Relaxed structures: CoPt4

Films of CoPt4 with (10-11) faces were cut to different thicknesses. Each has the bulk's composition, and bare surfaces. Indices refer to the conventional cell of the ordered crystal (R-3m). On the cubic axes of the simpler crystal in which Co and Pt aren't told apart, (10-11) is of the type {733}. The in-plane lattice was held at the bulk's, and all atoms relaxed.

CoPt4 (R-3m), spin-polarized, relaxed in r2SCAN:
{"group": "R-3m", "cell": {"a": 2.733, "c": 33.854}, "sites": [["Co", "3a", 0, 0, 0], ["Pt", "6c", 0, 0, 0.2015], ["Pt", "6c", 0, 0, 0.3945]]}

The (10-11) surface of CoPt4 (R-3m), 4.7 Å film, spin-polarized, relaxed in PBEsol:
10
Lattice="11.2436 0.0021 0 -0.3302 2.7026 0 0 0 17.2109" pbc="T T F"
Pt 4.683 0.572 6.936
Pt 9.046 2.477 7.337
Pt 2.256 0.276 7.613
Co -0.005 1.371 7.668
Pt 6.507 2.166 7.861
Pt 3.746 1.829 9.35
Co 10.258 2.625 9.543
Pt 8.327 1.017 9.598
Pt 1.206 1.519 9.874
Pt 5.899 0.721 10.275

The (10-11) surface of CoPt4 (R-3m), 4.7 Å film, spin-polarized, relaxed in r2SCAN:
10
Lattice="11.3945 0.0152 0 -0.3314 2.713 0 0 0 17.2109" pbc="T T F"
Pt 4.735 0.578 7.006
Pt 9.225 2.504 7.258
Pt 2.303 0.281 7.716
Co 0.037 1.381 7.666
Pt 6.641 2.188 7.711
Pt 8.423 1.029 9.495
Pt 3.754 1.835 9.5
Co 10.358 2.642 9.544
Pt 1.17 1.52 9.953
Pt 5.991 0.732 10.204

The (10-11) surface of CoPt4 (R-3m), 7.1 Å film, spin-polarized, relaxed in PBEsol:
15
Lattice="11.2436 0.0021 0 -0.3302 2.7026 0 0 0 19.5642" pbc="T T F"
Pt 9.18 2.493 6.504
Pt 6.646 2.183 7.346
Pt 4.556 0.557 7.506
Co -0.121 1.357 7.679
Pt 2.015 0.246 8.391
Pt 8.852 1.081 8.774
Pt 6.398 0.782 9.78
Pt 3.855 1.842 9.784
Co 10.583 2.664 9.782
Pt 1.4 1.542 10.79
Pt 8.237 2.378 11.173
Co 10.373 1.267 11.885
Pt 5.696 2.067 12.059
Pt 3.606 0.441 12.218
Pt 1.072 0.131 13.06

The (10-11) surface of CoPt4 (R-3m), 7.1 Å film, spin-polarized, relaxed in r2SCAN:
15
Lattice="11.3945 0.0152 0 -0.3314 2.713 0 0 0 19.5642" pbc="T T F"
Pt 9.32 2.515 6.51
Pt 6.747 2.201 7.343
Pt 4.65 0.568 7.484
Co -0.106 1.364 7.651
Pt 2.051 0.251 8.374
Pt 8.977 1.097 8.785
Pt 6.485 0.792 9.807
Pt 3.908 1.854 9.758
Co 10.728 2.687 9.782
Pt 1.416 1.55 10.78
Pt 8.341 2.396 11.191
Co 10.499 1.283 11.913
Pt 5.743 2.078 12.08
Pt 3.645 0.445 12.221
Pt 1.072 0.131 13.055

The (10-11) surface of CoPt4 (R-3m), 9.4 Å film, spin-polarized, relaxed in PBEsol:
20
Lattice="11.2436 0.0021 0 -0.3302 2.7026 0 0 0 21.9175" pbc="T T F"
Pt 8.939 2.463 6.646
Pt 4.371 0.534 7.125
Co 10.963 1.339 7.701
Pt 6.422 2.156 7.712
Pt 1.92 0.235 8.261
Pt 8.74 1.068 8.914
Pt 3.92 1.85 9.407
Co 10.604 2.667 9.793
Pt 6.347 0.775 10.178
Pt 1.475 1.552 10.673
Pt 8.447 2.403 11.245
Pt 3.905 0.477 11.74
Co 10.561 1.29 12.124
Pt 6.001 2.105 12.511
Pt 1.512 0.185 13.003
Pt 8.332 1.018 13.657
Pt 3.499 1.799 14.206
Co 10.203 2.618 14.216
Pt 5.881 0.718 14.792
Pt 0.983 1.492 15.272

The (10-11) surface of CoPt4 (R-3m), 9.4 Å film, spin-polarized, relaxed in r2SCAN (doubtful):
20
Lattice="11.3945 0.0152 0 -0.3314 2.713 0 0 0 21.9175" pbc="T T F"
Pt 9.137 2.493 6.613
Pt 4.498 0.549 7.176
Pt 6.575 2.18 7.631
Co 11.155 1.363 7.679
Pt 1.976 0.241 8.276
Pt 8.897 1.087 8.887
Pt 3.978 1.863 9.457
Co 10.76 2.691 9.819
Pt 6.449 0.788 10.122
Pt 1.497 1.56 10.694
Pt 8.563 2.423 11.223
Pt 3.942 0.482 11.796
Co 10.694 1.306 12.099
Pt 6.081 2.12 12.46
Pt 1.494 0.183 13.03
Pt 8.415 1.028 13.641
Co 10.299 2.635 14.238
Pt 3.485 1.802 14.287
Pt 5.893 0.72 14.742
Pt 0.922 1.489 15.304
